Relaxed structures: KHCl2

The crystal structure of KHCl2 was changed from P21/m to I4/mcm or R-3m. The composition was held, and the atoms and the lattice relaxed within each structure's symmetry.

KHCl2 (P21/m), relaxed in r2SCAN+rVV10 (VASP):
{"group": "P2_1/m", "cell": {"a": 4.589, "b": 4.309, "c": 10.112, "beta": 97.73}, "sites": [["Cl", "2e", 0.2544, 0.25, 0.0884], ["Cl", "2e", 0.2789, 0.75, 0.6371], ["H", "2e", 0.4842, 0.25, 0.1849], ["K", "2e", 0.1957, 0.75, 0.3269]]}

KHCl2 (I4/mcm), relaxed in r2SCAN+rVV10 (VASP):
{"group": "I4/mcm", "cell": {"a": 6.86, "c": 7.658}, "sites": [["Cl", "8h", 0.1601, 0.3399, 0], ["H", "4d", 0, 0.5, 0], ["K", "4a", 0, 0, 0.25]]}

KHCl2 (I4/mcm), relaxed in rev-vdW-DF2 (VASP):
{"group": "I4/mcm", "cell": {"a": 6.897, "c": 7.726}, "sites": [["Cl", "8h", 0.1604, 0.3396, 0], ["H", "4d", 0, 0.5, 0], ["K", "4a", 0, 0, 0.25]]}

KHCl2 (I4/mcm), relaxed in LDA (SIESTA):
{"group": "I4/mcm", "cell": {"a": 6.664, "c": 7.565}, "sites": [["Cl", "8h", 0.1664, 0.3336, 0], ["H", "4d", 0, 0.5, 0], ["K", "4a", 0, 0, 0.25]]}

KHCl2 (R-3m), relaxed in r2SCAN+rVV10 (VASP):
{"group": "R-3m", "cell": {"a": 4.792, "c": 17.943}, "sites": [["Cl", "6c", 0, 0, 0.4137], ["H", "3b", 0, 0, 0.5], ["K", "3a", 0, 0, 0]]}

KHCl2 (R-3m), relaxed in rev-vdW-DF2 (VASP):
{"group": "R-3m", "cell": {"a": 4.798, "c": 18.172}, "sites": [["Cl", "6c", 0, 0, 0.4142], ["H", "3b", 0, 0, 0.5], ["K", "3a", 0, 0, 0]]}

KHCl2 (R-3m), relaxed in LDA (SIESTA):
{"group": "R-3m", "cell": {"a": 4.72, "c": 17.263}, "sites": [["Cl", "6c", 0, 0, 0.4095], ["H", "3b", 0, 0, 0.5], ["K", "3a", 0, 0, 0]]}
